Relaxed structures: InAlO3

One point defect at a time was put into InAlO3: Al vacancy; O vacancy (4-fold site); F interstitial. The perfect cell has 30 atoms. Its lattice was held, and the atoms relaxed.

A neutral O vacancy (4-fold site) in InAlO3 (P63/mmc), 30-atom cell, relaxed in PBE (GPAW):
{"group": "P31m", "cell": {"a": 5.693, "c": 12.028}, "sites": [["Al", "1a", 0, 0, 0.2336], ["Al", "2b", "1/3", "2/3", 0.253], ["Al", "3c", 0, 0.6639, 0.7489], ["In", "3c", 0, 0.3149, 0.4982], ["In", "3c", 0, 0.3363, 0.9968], ["O", "1a", 0, 0, 0.0835], ["O", "2b", "1/3", "2/3", 0.0953], ["O", "2b", "1/3", "2/3", 0.4072], ["O", "3c", 0, 0.3189, 0.2536], ["O", "3c", 0, 0.3286, 0.7538], ["O", "3c", 0, 0.6483, 0.5935], ["O", "3c", 0, 0.6644, 0.9096]]}

A neutral F interstitial in InAlO3 (P63/mmc), 30-atom cell, spin-polarized, relaxed in PBE (GPAW):
31
Lattice="-4.9303 2.8465 0 -4.9303 -2.8465 0 0 0 12.0275" pbc="T T T"
In -6.547 0.065 0.033
O -8.192 -0.889 1.027
O -4.873 -0.937 1.07
O -1.632 -0.828 1.087
O -6.505 -1.39 3.004
Al -4.742 -1.217 3.004
Al -1.758 -0.439 3.004
O -3.566 0.108 3.004
F -7.575 0.778 3.004
Al -3.296 1.879 3.004
O -4.879 2.621 3.004
O -4.873 -0.937 4.937
O -1.632 -0.828 4.92
O -8.192 -0.889 4.98
In -6.547 0.065 5.975
In -3.263 0.061 6.047
In -4.909 -2.795 6.054
O -6.545 -1.824 7.136
O -3.246 -1.838 7.131
O -4.931 0.991 7.115
O -4.902 -2.797 9.018
Al -6.55 -1.83 9.018
Al -3.257 -1.839 9.018
O -6.549 0.064 9.018
O -3.273 0.068 9.018
Al -4.917 1.003 9.018
O -6.545 -1.824 10.9
O -3.246 -1.838 10.904
O -4.931 0.991 10.92
In -4.909 -2.795 11.981
In -3.263 0.061 11.988
